Ta3Co5C2 (P4/mbm)

The starting structure is that of Sc3Ir5B2 (P4/mbm), with Ir replaced by Co, Sc replaced by Ta, and B replaced by C.

VASP relaxed the atoms and the lattice in PBE, with PBE PAW potentials (C, Co, Ta_pv), a 520 eV cutoff, Gaussian smearing of 0.1 eV and 3×3×10 k-points along the computed cell's own vectors. The spins are collinear and spin–orbit coupling is left out, so no moment has an orbital part. An atom's moment is the part within a sphere round it, so the atoms' moments needn't add up to the cell's. In a test, such moments on V to Ni lay typically 0.2 to 0.4 μB from measured ordered moments. In a test, a search of spin orders like the one below ended with antiparallel spins for three in four known antiferromagnets, and with parallel ones for seven in eight ferromagnets.

Computing times, on virtual CPUs of a shared server
Method | k-points | Work | Runs | Total CPU time
PBE (VASP) | 3×3×10 | 1 cell of 20 atoms, relaxed | 5 | 2.5 h
A total includes any relaxation, mostly from another method's geometry, and further runs for band edges, spin states, other properties or references, whose cells and meshes can differ.

A machine-learned potential finds that the relaxed structure, once disturbed, distorts and gains about 69 meV per atom or more. The PBE formation energy is against the pure elements, each relaxed by the same method, and has no fitted corrections. In a test on known compounds, such values lay typically 0.05 eV per atom from measured enthalpies, and over 0.18 in one case of ten. It doesn't show whether the crystal is stable against other compounds.

Net spin moment of the 20-atom cell: PBE gives 7.16 μB
Formation energy: PBE gives −0.051 eV/atom
Volume: PBE gives 11.47 Å³ per atom

In PBE the state given has parallel spins, and no gap or one of under 0.1 eV. Its spins started with sizes of 2.5 μB on Co. The crystal was first relaxed from a start with parallel spins, and two other patterns of signs were then tried at that geometry. The first state is the one given. The nearest other had antiparallel spins that don't cancel, with a net moment of 3.50 μB for this cell, and lay 4 meV per atom of Co above it. So small a difference leaves the true order open. The relaxation kept the symmetry of the atoms and their starting spins. Any distortions of under 0.02 Å were then averaged out.

The crystal is tetragonal, P4/mbm (No. 127), with a = 9.073 Å, c = 2.786 Å. These and the sites are of the conventional cell, and the computed one has 20 atoms.

Element | Site | Position | Spin moment in PBE (μB)
C | 4g | 0.1156, 0.3844, 0 | 0.00
Co | 8j | 0.0663, 0.2403, 1/2 | 0.72
Co | 2c | 0, 1/2, 1/2 | 0.35
Ta | 4g | 0.3169, 0.1831, 0 | 0.14
Ta | 2a | 0, 0, 0 | −0.01